Relaxed structures: YPd6Sb

In YPd6Sb, a fraction x of the Sb atoms was replaced by Bi. Every composition used one cell of 16 atoms with 2 of these sites, and the atoms and the lattice relaxed.

YPd6Sb (P4/mmm), relaxed in BEEF-vdW (VASP):
{"group": "P4/mmm", "cell": {"a": 5.8, "c": 4.152}, "sites": [["Pd", "2f", 0, 0.5, 0], ["Pd", "4k", 0.2521, 0.2521, 0.5], ["Sb", "1c", 0.5, 0.5, 0], ["Y", "1a", 0, 0, 0]]}

Y2Pd12BiSb (I4/mmm), relaxed in PBEsol (VASP):
{"group": "I4/mmm", "cell": {"a": 8.042, "c": 8.148}, "sites": [["Bi", "2a", 0, 0, 0], ["Pd", "8h", 0.2455, 0.2455, 0.5], ["Pd", "16n", 0, 0.25, 0.2512], ["Sb", "2b", 0, 0, 0.5], ["Y", "4c", 0, 0.5, 0]]}

Y2Pd12BiSb (I4/mmm), relaxed in BEEF-vdW (VASP):
{"group": "I4/mmm", "cell": {"a": 8.245, "c": 8.363}, "sites": [["Bi", "2a", 0, 0, 0], ["Pd", "8h", 0.2446, 0.2446, 0.5], ["Pd", "16n", 0, 0.2507, 0.251], ["Sb", "2b", 0, 0, 0.5], ["Y", "4c", 0, 0.5, 0]]}

YPd6Bi (P4/mmm), relaxed in r2SCAN (VASP):
{"group": "P4/mmm", "cell": {"a": 5.776, "c": 4.132}, "sites": [["Bi", "1c", 0.5, 0.5, 0], ["Pd", "2f", 0, 0.5, 0], ["Pd", "4k", 0.2475, 0.2475, 0.5], ["Y", "1a", 0, 0, 0]]}

YPd6Bi (P4/mmm), relaxed in PBEsol (VASP):
{"group": "P4/mmm", "cell": {"a": 5.719, "c": 4.086}, "sites": [["Bi", "1c", 0.5, 0.5, 0], ["Pd", "2f", 0, 0.5, 0], ["Pd", "4k", 0.2476, 0.2476, 0.5], ["Y", "1a", 0, 0, 0]]}

YPd6Bi (P4/mmm), relaxed in BEEF-vdW (VASP):
{"group": "P4/mmm", "cell": {"a": 5.874, "c": 4.19}, "sites": [["Bi", "1c", 0.5, 0.5, 0], ["Pd", "2f", 0, 0.5, 0], ["Pd", "4k", 0.2466, 0.2466, 0.5], ["Y", "1a", 0, 0, 0]]}
